Relaxed structures: InGa2As3

A uniaxial stress strained InGa2As3 along [001]. Positive strain is tensile. The atoms and the rest of the lattice relaxed, so that the only stress is the imposed one.

InGa2As3 (Imm2), +1.5% uniaxial strain along [001], relaxed in PBE:
{"group": "Imm2", "cell": {"a": 4.14, "b": 12.434, "c": 5.992}, "sites": [["As", "2b", 0, 0.5, 0.224], ["As", "4d", 0, 0.1746, 0.2623], ["Ga", "4d", 0, 0.3309, 0.0006], ["In", "2a", 0, 0, 0.0002]]}

InGa2As3 (Imm2), +3% uniaxial strain along [001], relaxed in PBE:
{"group": "Imm2", "cell": {"a": 4.122, "b": 12.38, "c": 6.08}, "sites": [["As", "2b", 0, 0.5, 0.2242], ["As", "4d", 0, 0.1746, 0.2622], ["Ga", "4d", 0, 0.3308, 0.0006], ["In", "2a", 0, 0, 0.0001]]}

InGa2As3 (Imm2), +4.5% uniaxial strain along [001], relaxed in PBE:
{"group": "Imm2", "cell": {"a": 4.106, "b": 12.329, "c": 6.169}, "sites": [["As", "2b", 0, 0.5, 0.7756], ["As", "4d", 0, 0.1746, 0.7378], ["Ga", "4d", 0, 0.3308, 0.9993], ["In", "2a", 0, 0, 0.0001]]}

InGa2As3 (Imm2), +4.5% uniaxial strain along [001], other dimensions held, relaxed in PBE:
{"group": "Imm2", "cell": {"a": 4.159, "b": 12.491, "c": 6.169}, "sites": [["As", "2b", 0, 0.5, 0.7754], ["As", "4d", 0, 0.1744, 0.738], ["Ga", "4d", 0, 0.3308, 0.9991], ["In", "2a", 0, 0, 0.0004]]}
